Crystal record: Mg3AgCu2 (P-3m1)

This crystal was built from Mg3RhCu2 (P-3m1) by replacing Rh by Ag.

Method
Our DFT code relaxed the cell in r2SCAN, with our DFT code's soft PAW datasets, plane waves to 500 eV, Gaussian smearing of 0.1 eV. A copy was also relaxed with PBEsol (our DFT code).

Computing times, on virtual CPUs of a shared AMD EPYC server
Method | k-points | One run
r2SCAN (our DFT code) | 10×10×7 | 40 s on 1 CPU
PBEsol (our DFT code) | 10×10×7 | 31 s on 1 CPU
TASK (VASP) | 10×10×7 | not given
HSE06 (our DFT code) | 8×8×6 | 56 s on 4 CPUs
One run is the wall time to compute the 6-atom cell from scratch, at fixed geometry with those k-points, plus any analysis of its bands, orbitals and charges, which differs between methods.

The plasma energy is the unscreened one, from the bands' slopes on the Fermi surface, which was sampled on a fine grid of its own, and not on the k-mesh. It is not the plasmon's energy, which is shifted by transitions between bands. Among metals that have been measured, Drude fits to optical data mostly come within 10% of such values for simple and noble metals. They are up to about 40% lower for transition metals and their compounds, and lower still for strongly correlated ones. The mean over directions is a root mean square. The resistivity is only the part that phonons cause in a perfect, ordered crystal, by the Boltzmann equation with harmonic phonons and no thermal expansion. In tests, half of 74 compounds measured 1.1 to 2 times r2SCAN's value, or 1.2 to 2.1 times PBEsol's, in part from their defects. A quarter measured more, carbides often several times as much, and a few about a third less than was computed. The mean over directions is the inverse of the mean conductivity, and is near a polycrystal's value.

Structure
The crystal is trigonal, P-3m1 (No. 164), with a = 4.501 Å, c = 5.530 Å. Its sites are Mg 1a (0, 0, 0), 2d (1/3, 2/3, 0.321); Cu 2d (2/3, 1/3, 0.169); Ag 1b (0, 0, 1/2).

Properties
Method | Formation energy (eV/atom) | Volume per atom (Å³) | Resistivity from phonons at 300 K (mean over directions), in μΩ cm | Drude plasma energy (mean over directions), in eV
r2SCAN | −0.095 | 16.17 | 4.21 | 8.55
PBEsol | −0.108 | 15.97 | 4.35 | 8.40

It has no band gap in r2SCAN. It has none in HSE06 either.

Stability
At 0 K, r2SCAN finds no imaginary vibration in a supercell of 192 atoms.